Relaxed structures: La2MoO6

In La2MoO6, one Mo atom in 4 was replaced by V or W. All runs used one cell of 36 atoms, in which the atoms and the lattice relaxed.

La2MoO6 (I41/acd), relaxed in r2SCANh:
{"group": "I4_1/acd", "origin": 2, "cell": {"a": 5.793, "c": 32.065}, "sites": [["La", "16d", 0, 0.25, 0.0385], ["Mo", "8a", 0, 0.25, 0.375], ["O", "16e", 0.2439, 0, 0.75], ["O", "32g", 0.1661, 0.0821, 0.3399]]}

La2MoO6 (I41/acd), relaxed in HSE06:
{"group": "I4_1/acd", "origin": 2, "cell": {"a": 5.803, "c": 32.052}, "sites": [["La", "16d", 0, 0.25, 0.0382], ["Mo", "8a", 0, 0.25, 0.375], ["O", "16e", 0.2438, 0, 0.25], ["O", "32g", 0.1647, 0.0829, 0.8399]]}

V substituting for Mo in La2MoO6 (I41/acd), 1 in 4, spin-polarized, relaxed in r2SCAN:
{"group": "I-4", "cell": {"a": 5.796, "c": 31.805}, "sites": [["La", "4e", 0, 0, 0.1625], ["La", "4e", 0, 0, 0.3373], ["La", "4f", 0, 0.5, 0.0833], ["La", "4f", 0, 0.5, 0.5833], ["Mo", "2b", 0, 0, 0.5], ["Mo", "2c", 0, 0.5, 0.25], ["Mo", "2d", 0, 0.5, 0.75], ["O", "8g", 0.1628, 0.8351, 0.0342], ["O", "8g", 0.1653, 0.1674, 0.5357], ["O", "8g", 0.1665, 0.6688, 0.2144], ["O", "8g", 0.1667, 0.3313, 0.7144], ["O", "8g", 0.2429, 0.7502, 0.6238], ["O", "8g", 0.2433, 0.2503, 0.1239], ["V", "2a", 0, 0, 0]]}

V substituting for Mo in La2MoO6 (I41/acd), 1 in 4, spin-polarized, relaxed in PBEsol:
{"group": "I-4", "cell": {"a": 5.735, "c": 31.613}, "sites": [["La", "4e", 0, 0, 0.1626], ["La", "4e", 0, 0, 0.3372], ["La", "4f", 0, 0.5, 0.0831], ["La", "4f", 0, 0.5, 0.5832], ["Mo", "2b", 0, 0, 0.5], ["Mo", "2c", 0, 0.5, 0.25], ["Mo", "2d", 0, 0.5, 0.75], ["O", "8g", 0.1649, 0.8332, 0.0344], ["O", "8g", 0.1672, 0.1691, 0.536], ["O", "8g", 0.1688, 0.6705, 0.2142], ["O", "8g", 0.169, 0.3297, 0.7142], ["O", "8g", 0.2439, 0.7502, 0.6238], ["O", "8g", 0.2442, 0.2501, 0.1239], ["V", "2a", 0, 0, 0]]}

V substituting for Mo in La2MoO6 (I41/acd), 1 in 4, spin-polarized, relaxed in r2SCANh:
{"group": "I-4", "cell": {"a": 5.786, "c": 31.754}, "sites": [["La", "4e", 0, 0, 0.1624], ["La", "4e", 0, 0, 0.3373], ["La", "4f", 0, 0.5, 0.0832], ["La", "4f", 0, 0.5, 0.583], ["Mo", "2b", 0, 0, 0.5], ["Mo", "2c", 0, 0.5, 0.25], ["Mo", "2d", 0, 0.5, 0.75], ["O", "8g", 0.1615, 0.8347, 0.0341], ["O", "8g", 0.1645, 0.1668, 0.5356], ["O", "8g", 0.1657, 0.6687, 0.2145], ["O", "8g", 0.166, 0.3316, 0.7146], ["O", "8g", 0.2431, 0.7505, 0.6238], ["O", "8g", 0.2436, 0.25, 0.1239], ["V", "2a", 0, 0, 0]]}

W substituting for Mo in La2MoO6 (I41/acd), 1 in 4, relaxed in r2SCAN:
{"group": "I-4", "cell": {"a": 5.798, "c": 32.157}, "sites": [["La", "4e", 0, 0, 0.1636], ["La", "4e", 0, 0, 0.3364], ["La", "4f", 0, 0.5, 0.0866], ["La", "4f", 0, 0.5, 0.5866], ["Mo", "2b", 0, 0, 0.5], ["Mo", "2c", 0, 0.5, 0.25], ["Mo", "2d", 0, 0.5, 0.75], ["O", "8g", 0.1667, 0.3315, 0.7148], ["O", "8g", 0.1667, 0.6685, 0.2148], ["O", "8g", 0.1669, 0.1687, 0.5352], ["O", "8g", 0.1679, 0.8302, 0.0353], ["O", "8g", 0.2439, 0.75, 0.6252], ["O", "8g", 0.2439, 0.25, 0.125], ["W", "2a", 0, 0, 0]]}

W substituting for Mo in La2MoO6 (I41/acd), 1 in 4, relaxed in PBEsol:
{"group": "I-4", "cell": {"a": 5.739, "c": 31.965}, "sites": [["La", "4e", 0, 0, 0.1637], ["La", "4e", 0, 0, 0.3363], ["La", "4f", 0, 0.5, 0.0865], ["La", "4f", 0, 0.5, 0.5865], ["Mo", "2b", 0, 0, 0.5], ["Mo", "2c", 0, 0.5, 0.25], ["Mo", "2d", 0, 0.5, 0.75], ["O", "8g", 0.1688, 0.3298, 0.7145], ["O", "8g", 0.1688, 0.6703, 0.2146], ["O", "8g", 0.1691, 0.1705, 0.5354], ["O", "8g", 0.1701, 0.8284, 0.0357], ["O", "8g", 0.245, 0.75, 0.6252], ["O", "8g", 0.245, 0.25, 0.1251], ["W", "2a", 0, 0, 0]]}

W substituting for Mo in La2MoO6 (I41/acd), 1 in 4, relaxed in r2SCANh:
{"group": "I-4", "cell": {"a": 5.791, "c": 32.105}, "sites": [["La", "4e", 0, 0, 0.1636], ["La", "4e", 0, 0, 0.3364], ["La", "4f", 0, 0.5, 0.0867], ["La", "4f", 0, 0.5, 0.5867], ["Mo", "2b", 0, 0, 0.5], ["Mo", "2c", 0, 0.5, 0.25], ["Mo", "2d", 0, 0.5, 0.75], ["O", "8g", 0.1661, 0.332, 0.7149], ["O", "8g", 0.1661, 0.668, 0.2149], ["O", "8g", 0.1663, 0.1682, 0.5351], ["O", "8g", 0.1675, 0.8306, 0.0353], ["O", "8g", 0.2439, 0.75, 0.6252], ["O", "8g", 0.2439, 0.25, 0.125], ["W", "2a", 0, 0, 0]]}

W substituting for Mo in La2MoO6 (I41/acd), 1 in 4, relaxed in HSE06:
{"group": "I-4", "cell": {"a": 5.801, "c": 32.1}, "sites": [["La", "4e", 0, 0, 0.1633], ["La", "4e", 0, 0, 0.3367], ["La", "4f", 0, 0.5, 0.0869], ["La", "4f", 0, 0.5, 0.587], ["Mo", "2b", 0, 0, 0.5], ["Mo", "2c", 0, 0.5, 0.25], ["Mo", "2d", 0, 0.5, 0.75], ["O", "8g", 0.1648, 0.3329, 0.715], ["O", "8g", 0.1648, 0.6672, 0.215], ["O", "8g", 0.1651, 0.1674, 0.535], ["O", "8g", 0.1664, 0.8312, 0.0353], ["O", "8g", 0.2439, 0.75, 0.6252], ["O", "8g", 0.2439, 0.25, 0.1251], ["W", "2a", 0, 0, 0]]}
